Relaxed structures: Ca3ZnN

In Ca3ZnN, a fraction x of the Ca atoms was replaced by Mg. Every composition used one cell of 5 atoms with 3 of these sites, and the atoms and the lattice relaxed.

Ca3ZnN (Pm-3m), relaxed in PBEsol (our DFT code):
{"group": "Pm-3m", "cell": {"a": 4.825}, "sites": [["Ca", "3c", 0, 0.5, 0.5], ["N", "1b", 0.5, 0.5, 0.5], ["Zn", "1a", 0, 0, 0]]}

Ca3ZnN (Pm-3m), relaxed in LDA (GPAW):
{"group": "Pm-3m", "cell": {"a": 4.764}, "sites": [["Ca", "3c", 0, 0.5, 0.5], ["N", "1b", 0.5, 0.5, 0.5], ["Zn", "1a", 0, 0, 0]]}

Ca3ZnN (Pm-3m), relaxed in HSE06 (our DFT code):
{"group": "Pm-3m", "cell": {"a": 4.892}, "sites": [["Ca", "3c", 0, 0.5, 0.5], ["N", "1b", 0.5, 0.5, 0.5], ["Zn", "1a", 0, 0, 0]]}

Ca3ZnN (Pm-3m), relaxed in HSE12s (our DFT code):
{"group": "Pm-3m", "cell": {"a": 4.895}, "sites": [["Ca", "3c", 0, 0.5, 0.5], ["N", "1b", 0.5, 0.5, 0.5], ["Zn", "1a", 0, 0, 0]]}

Ca2MgZnN (P4/mmm), relaxed in PBEsol (our DFT code):
{"group": "P4/mmm", "cell": {"a": 4.873, "c": 4.204}, "sites": [["Ca", "2e", 0, 0.5, 0.5], ["Mg", "1c", 0.5, 0.5, 0], ["N", "1d", 0.5, 0.5, 0.5], ["Zn", "1a", 0, 0, 0]]}

Ca2MgZnN (P4/mmm), relaxed in LDA (GPAW):
{"group": "P4/mmm", "cell": {"a": 4.818, "c": 4.138}, "sites": [["Ca", "2e", 0, 0.5, 0.5], ["Mg", "1c", 0.5, 0.5, 0], ["N", "1d", 0.5, 0.5, 0.5], ["Zn", "1a", 0, 0, 0]]}

Ca2MgZnN (P4/mmm), relaxed in HSE06 (our DFT code):
{"group": "P4/mmm", "cell": {"a": 4.935, "c": 4.251}, "sites": [["Ca", "2e", 0, 0.5, 0.5], ["Mg", "1c", 0.5, 0.5, 0], ["N", "1d", 0.5, 0.5, 0.5], ["Zn", "1a", 0, 0, 0]]}

Ca2MgZnN (P4/mmm), relaxed in HSE12s (our DFT code):
{"group": "P4/mmm", "cell": {"a": 4.94, "c": 4.245}, "sites": [["Ca", "2e", 0, 0.5, 0.5], ["Mg", "1c", 0.5, 0.5, 0], ["N", "1d", 0.5, 0.5, 0.5], ["Zn", "1a", 0, 0, 0]]}

CaMg2ZnN (P4/mmm), relaxed in PBEsol (our DFT code):
{"group": "P4/mmm", "cell": {"a": 4.305, "c": 4.773}, "sites": [["Ca", "1c", 0.5, 0.5, 0], ["Mg", "2e", 0, 0.5, 0.5], ["N", "1d", 0.5, 0.5, 0.5], ["Zn", "1a", 0, 0, 0]]}

CaMg2ZnN (P4/mmm), relaxed in LDA (GPAW):
{"group": "P4/mmm", "cell": {"a": 4.234, "c": 4.742}, "sites": [["Ca", "1c", 0.5, 0.5, 0], ["Mg", "2e", 0, 0.5, 0.5], ["N", "1d", 0.5, 0.5, 0.5], ["Zn", "1a", 0, 0, 0]]}

CaMg2ZnN (P4/mmm), relaxed in HSE06 (our DFT code):
{"group": "P4/mmm", "cell": {"a": 4.34, "c": 4.812}, "sites": [["Ca", "1c", 0.5, 0.5, 0], ["Mg", "2e", 0, 0.5, 0.5], ["N", "1d", 0.5, 0.5, 0.5], ["Zn", "1a", 0, 0, 0]]}

CaMg2ZnN (P4/mmm), relaxed in HSE12s (our DFT code):
{"group": "P4/mmm", "cell": {"a": 4.337, "c": 4.816}, "sites": [["Ca", "1c", 0.5, 0.5, 0], ["Mg", "2e", 0, 0.5, 0.5], ["N", "1d", 0.5, 0.5, 0.5], ["Zn", "1a", 0, 0, 0]]}

Mg3ZnN (Pm-3m), relaxed in r2SCAN (our DFT code):
{"group": "Pm-3m", "cell": {"a": 4.25}, "sites": [["Mg", "3c", 0, 0.5, 0.5], ["N", "1b", 0.5, 0.5, 0.5], ["Zn", "1a", 0, 0, 0]]}

Mg3ZnN (Pm-3m), relaxed in PBEsol (our DFT code):
{"group": "Pm-3m", "cell": {"a": 4.251}, "sites": [["Mg", "3c", 0, 0.5, 0.5], ["N", "1b", 0.5, 0.5, 0.5], ["Zn", "1a", 0, 0, 0]]}

Mg3ZnN (Pm-3m), relaxed in LDA (GPAW):
{"group": "Pm-3m", "cell": {"a": 4.193}, "sites": [["Mg", "3c", 0, 0.5, 0.5], ["N", "1b", 0.5, 0.5, 0.5], ["Zn", "1a", 0, 0, 0]]}

Mg3ZnN (Pm-3m), relaxed in HSE06 (our DFT code):
{"group": "Pm-3m", "cell": {"a": 4.268}, "sites": [["Mg", "3c", 0, 0.5, 0.5], ["N", "1b", 0.5, 0.5, 0.5], ["Zn", "1a", 0, 0, 0]]}

Mg3ZnN (Pm-3m), relaxed in HSE12s (our DFT code):
{"group": "Pm-3m", "cell": {"a": 4.264}, "sites": [["Mg", "3c", 0, 0.5, 0.5], ["N", "1b", 0.5, 0.5, 0.5], ["Zn", "1a", 0, 0, 0]]}
